Relaxed structures: Hf9TiIn2

One point defect at a time was put into Hf9TiIn2: Ti-on-In antisite; In interstitial; H interstitial. The perfect cell has 24 atoms. Its lattice was held, and the atoms relaxed.

Hf9TiIn2 (P4/mmm), relaxed in r2SCAN:
{"group": "P4/mmm", "cell": {"a": 4.411, "c": 13.226}, "sites": [["Hf", "1a", 0, 0, 0], ["Hf", "2e", 0, 0.5, 0.5], ["Hf", "2g", 0, 0, 0.3357], ["Hf", "4i", 0, 0.5, 0.1627], ["In", "2h", 0.5, 0.5, 0.3319], ["Ti", "1c", 0.5, 0.5, 0]]}

Hf9TiIn2 (P4/mmm), relaxed in PBEsol:
{"group": "P4/mmm", "cell": {"a": 4.363, "c": 13.1}, "sites": [["Hf", "1a", 0, 0, 0], ["Hf", "2e", 0, 0.5, 0.5], ["Hf", "2g", 0, 0, 0.3351], ["Hf", "4i", 0, 0.5, 0.1623], ["In", "2h", 0.5, 0.5, 0.3317], ["Ti", "1c", 0.5, 0.5, 0]]}

A neutral Ti-on-In antisite in Hf9TiIn2 (P4/mmm), 24-atom cell, relaxed in r2SCAN:
{"group": "I4mm", "cell": {"a": 6.237, "c": 26.451}, "sites": [["Hf", "4b", 0, 0.5, 0.001], ["Hf", "4b", 0, 0.5, 0.167], ["Hf", "4b", 0, 0.5, 0.3323], ["Hf", "8c", 0.2446, 0.2446, 0.2482], ["Hf", "8c", 0.2461, 0.2461, 0.0831], ["Hf", "8c", 0.2486, 0.2486, 0.9188], ["In", "2a", 0, 0, 0.3341], ["In", "2a", 0, 0, 0.666], ["In", "2a", 0, 0, 0.8326], ["Ti", "2a", 0, 0, 0.0019], ["Ti", "2a", 0, 0, 0.1668], ["Ti", "2a", 0, 0, 0.4975]]}

A neutral Ti-on-In antisite in Hf9TiIn2 (P4/mmm), 24-atom cell, relaxed in PBEsol:
{"group": "I4mm", "cell": {"a": 6.171, "c": 26.2}, "sites": [["Hf", "4b", 0, 0.5, 0.001], ["Hf", "4b", 0, 0.5, 0.1668], ["Hf", "4b", 0, 0.5, 0.3326], ["Hf", "8c", 0.2446, 0.2446, 0.2479], ["Hf", "8c", 0.2471, 0.2471, 0.0828], ["Hf", "8c", 0.2486, 0.2486, 0.9192], ["In", "2a", 0, 0, 0.3341], ["In", "2a", 0, 0, 0.666], ["In", "2a", 0, 0, 0.8325], ["Ti", "2a", 0, 0, 0.0016], ["Ti", "2a", 0, 0, 0.167], ["Ti", "2a", 0, 0, 0.4982]]}

A neutral In interstitial in Hf9TiIn2 (P4/mmm), 24-atom cell, relaxed in r2SCAN:
25
Lattice="-4.4105 4.4105 0 -4.4105 -4.4105 0 4.4105 0 13.2256" pbc="T T T"
Hf -4.196 -3.861 0.002
In -6.525 -2.198 0
Ti -2.355 -2.182 0.001
Hf -4.381 -0.091 -0.001
Hf -1.886 -0.107 2.143
Hf -6.674 -0.036 2.228
Hf -4.312 -2.067 2.287
Hf -4.285 1.978 2.451
In -2.112 -2.238 4.44
In -2.066 2.162 4.43
Hf -4.297 -0.035 4.475
Hf 0.109 -0.045 4.47
Hf -4.294 -2.233 6.615
Hf -6.498 -0.039 6.606
Hf -2.088 -0.038 6.62
Hf -4.294 2.177 6.61
In -2.067 -2.249 8.795
Hf -4.302 -0.046 8.756
Hf 0.114 -0.036 8.751
In -2.112 2.172 8.786
Hf 0.126 1.974 10.774
Hf 0.096 -2.068 10.938
Hf -2.267 -0.037 10.998
Hf 2.525 -0.109 11.082
Ti -0.324 2.637 13.224

A neutral In interstitial in Hf9TiIn2 (P4/mmm), 24-atom cell, relaxed in PBEsol:
25
Lattice="-4.3634 4.3634 0 -4.3634 -4.3634 0 4.3634 0 13.0999" pbc="T T T"
Hf -4.134 -3.798 0.002
In -6.455 -2.172 0
Ti -2.323 -2.152 0.001
Hf -4.336 -0.081 0
Hf -1.865 -0.101 2.126
Hf -6.602 -0.039 2.221
Hf -4.271 -2.046 2.278
Hf -4.236 1.95 2.425
In -2.09 -2.214 4.399
Hf -4.256 -0.039 4.43
Hf 0.108 -0.049 4.427
In -2.046 2.13 4.394
Hf -6.431 -0.042 6.54
Hf -4.25 2.149 6.547
Hf -4.25 -2.215 6.553
Hf -2.067 -0.042 6.56
In -2.047 -2.233 8.705
Hf -4.256 -0.05 8.673
Hf 0.107 -0.039 8.67
In -2.091 2.148 8.701
Hf 0.127 1.948 10.674
Hf 0.091 -2.047 10.822
Hf -2.242 -0.041 10.88
Hf 2.498 -0.102 10.974
Ti -0.316 2.633 13.098

A neutral H interstitial in Hf9TiIn2 (P4/mmm), 24-atom cell, relaxed in r2SCAN:
{"group": "Fmmm", "cell": {"a": 8.821, "b": 8.821, "c": 26.451}, "sites": [["H", "4b", 0, 0, 0.5], ["Hf", "8f", 0.25, 0.25, 0.25], ["Hf", "8g", 0.247, 0, 0], ["Hf", "8i", 0, 0, 0.0812], ["Hf", "8i", 0, 0, 0.2501], ["Hf", "8i", 0, 0, 0.4175], ["Hf", "16j", 0.25, 0.25, 0.0814], ["Hf", "16n", 0.2496, 0, 0.3322], ["In", "16m", 0, 0.2497, 0.166], ["Ti", "8h", 0, 0.2458, 0]]}

A neutral H interstitial in Hf9TiIn2 (P4/mmm), 24-atom cell, relaxed in PBEsol:
{"group": "Fmmm", "cell": {"a": 8.727, "b": 8.727, "c": 26.2}, "sites": [["H", "4b", 0, 0, 0.5], ["Hf", "8f", 0.25, 0.25, 0.25], ["Hf", "8g", 0.2476, 0, 0], ["Hf", "8i", 0, 0, 0.0812], ["Hf", "8i", 0, 0, 0.2501], ["Hf", "8i", 0, 0, 0.4175], ["Hf", "16j", 0.25, 0.25, 0.0812], ["Hf", "16n", 0.2494, 0, 0.3324], ["In", "16m", 0, 0.2496, 0.166], ["Ti", "8h", 0, 0.2431, 0]]}
